Monoclinic RuIr2NiSi8 from first principles

This crystal was built from RuCo2NiSi8 (Cm; itself made from NiSi2 by substitution) by replacing Co by Ir.

PBE: plane-wave DFT (VASP), gave the structure
PET-OMat-S: machine-learned potential, relaxed for itself

Computing times, on virtual CPUs of a shared server
Method | k-points | One run
PBE (VASP) | 8×8×5 | not given
r2SCAN (Quantum ESPRESSO) | 8×8×5 | 23 min on 16 CPUs
PET-OMat-S | n/a | under 1 s on 1 CPU
One run is the wall time to compute the 12-atom cell from scratch, at fixed geometry with those k-points, plus any analysis of its bands, orbitals and charges, which differs between methods.

The density of states is a broadened average over interpolated bands, and can be 20% or more from the value at the Fermi level itself. The properties listed below are for a state with no moment on Ni.

Property | Method and value
Formation energy (eV/atom) | PBE gives −0.415, PET-OMat-S gives −0.418
Volume per atom (Å³) | PBE gives 14.95, PET-OMat-S gives 14.99
Bulk modulus (GPa) | PET-OMat-S gives 168
Density of states within 0.4 eV of E_F (states/eV per atom) | PBE gives 0.36

It has no band gap in PBE, and the states at the Fermi level are mainly Si p, Ru d and Ir d.

At 0 K, PET-OMat-S finds no imaginary vibration at the zone centre.

The crystal is monoclinic, Cm (No. 8), with a = 13.379 Å, b = 3.967 Å, c = 6.859 Å, β = 99.6°. Its sites are Si 2a (0.0732, 0, 0.686), 2a (0.1855, 0, 0.053), 2a (0.5621, 0, 0.190), 2a (0.6895, 0, 0.573), 2a (0.8089, 0, 0.927), 2a (0.9383, 0, 0.316), 2a (0.3157, 0, 0.448), 2a (0.4269, 0, 0.807); Ir 2a (0.9965, 0, 0.992), 2a (0.7501, 0, 0.249); Ni 2a (0.2499, 0, 0.751); Ru 2a (0.5032, 0, 0.508).